Relaxed structures: KTaO3

In KTaO3, one Ta atom in 8 was replaced by Ti or Nb. All runs used one cell of 40 atoms, in which the atoms and the lattice relaxed.

Ti substituting for Ta in KTaO3 (Pm-3m), 1 in 8, spin-polarized, relaxed in PBEsol (VASP):
{"group": "R3m", "cell": {"a": 11.274, "c": 13.811}, "sites": [["K", "3a", 0, 0, 0.2487], ["K", "3a", 0, 0, 0.7543], ["K", "9b", 0.0039, 0.5019, 0.7499], ["K", "9b", 0.1689, 0.3378, 0.5853], ["O", "9b", 0.0833, 0.1666, 0.4169], ["O", "9b", 0.0842, 0.1684, 0.9154], ["O", "9b", 0.1652, 0.0826, 0.0825], ["O", "9b", 0.1667, 0.0833, 0.5835], ["O", "18c", 0.0008, 0.2496, 0.2496], ["O", "18c", 0.0825, 0.4158, 0.4158], ["Ta", "3a", 0, 0, 0.5009], ["Ta", "9b", 0.0003, 0.5001, 0.0005], ["Ta", "9b", 0.0035, 0.5018, 0.5024], ["Ti", "3a", 0, 0, 0.0094]]}

Nb substituting for Ta in KTaO3 (Pm-3m), 1 in 8, relaxed in PBEsol (VASP):
{"group": "Pm-3m", "cell": {"a": 7.979}, "sites": [["K", "8g", 0.2497, 0.2497, 0.2497], ["Nb", "1a", 0, 0, 0], ["O", "6e", 0, 0, 0.2498], ["O", "6f", 0.25, 0.5, 0.5], ["O", "12h", 0, 0.25, 0.5], ["Ta", "1b", 0.5, 0.5, 0.5], ["Ta", "3c", 0, 0.5, 0.5], ["Ta", "3d", 0, 0, 0.5]]}
